Relaxed structures: CoNi

Films of CoNi with (001) faces were cut to different thicknesses. Each has the bulk's composition, and bare surfaces. The in-plane lattice was held at the bulk's, and all atoms relaxed.

The (001) surface of CoNi (Fd-3m), 3.5 Å film, spin-polarized, relaxed in PBEsol (Quantum ESPRESSO):
8
Lattice="4.8938 0 0 0 4.8938 0 0 0 14.7296" pbc="T T F"
Ni 0 2.451 6.548
Ni 0 4.89 6.548
Co 2.447 2.457 6.578
Co 2.447 4.884 6.578
Ni 1.228 1.223 8.181
Ni 3.666 1.223 8.181
Co 1.234 3.67 8.151
Co 3.66 3.67 8.151

The (001) surface of CoNi (Fd-3m), 5.2 Å film, spin-polarized, relaxed in PBEsol (Quantum ESPRESSO):
12
Lattice="4.8938 0 0 0 4.8938 0 0 0 16.4593" pbc="T T F"
Ni 0 2.448 6.54
Co 2.447 2.467 6.539
Ni 0 4.892 6.54
Co 2.447 4.874 6.539
Ni 1.223 1.223 8.23
Ni 3.67 1.223 8.23
Co 1.223 3.67 8.23
Co 3.67 3.67 8.23
Ni 2.447 2.448 9.919
Co 0 2.467 9.92
Co 0 4.874 9.92
Ni 2.447 4.892 9.919

The (001) surface of CoNi (Fd-3m), 6.9 Å film, spin-polarized, relaxed in PBEsol (Quantum ESPRESSO):
16
Lattice="4.8938 0 0 0 4.8938 0 0 0 18.1889" pbc="T T F"
Ni 0 2.45 6.536
Ni 0 4.89 6.536
Co 2.447 2.47 6.552
Co 2.447 4.871 6.552
Ni 1.219 1.223 8.213
Ni 3.674 1.223 8.213
Co 1.213 3.67 8.195
Co 3.681 3.67 8.195
Co 0 2.458 9.994
Ni 2.447 2.451 9.975
Co 0 4.883 9.994
Ni 2.447 4.89 9.975
Co 1.201 1.223 11.637
Co 3.693 1.223 11.637
Ni 1.22 3.67 11.653
Ni 3.674 3.67 11.653
